Relaxed structures: CsH2N

In CsH2N, every H atom was replaced by Li or Na. Each began in the structure of CsH2N, and the atoms and the lattice relaxed within its symmetry.

CsH2N (P1), relaxed in PBEsol+SOC (VASP):
4
Lattice="4.1591 -0.1247 -0.2146 1.6626 4.1779 -0.0191 1.658 0.3856 4.1231" pbc="T T T"
Cs 1.737 4.13 0.049
H 2.983 1.915 1.907
H 4.524 2.302 2.193
N 3.77 1.682 2.54

CsLi2N (P1), relaxed in PBEsol+SOC (VASP):
4
Lattice="5.2168 -1.4709 -1.3672 1.0299 3.6822 -0.2398 1.0916 0.0908 3.6715" pbc="T T T"
Cs 1.064 3.611 -0.183
Li 3.188 0.334 0.132
Li 4.231 2.104 1.742
N 3.734 0.279 1.955

CsLi2N (P1), relaxed in r2SCAN (VASP):
4
Lattice="5.2901 -1.4939 -1.3635 1.0321 3.7031 -0.2465 1.1092 0.0812 3.6823" pbc="T T T"
Cs 1.071 3.598 -0.129
Li 3.226 0.343 0.115
Li 4.281 2.108 1.727
N 3.786 0.275 1.942
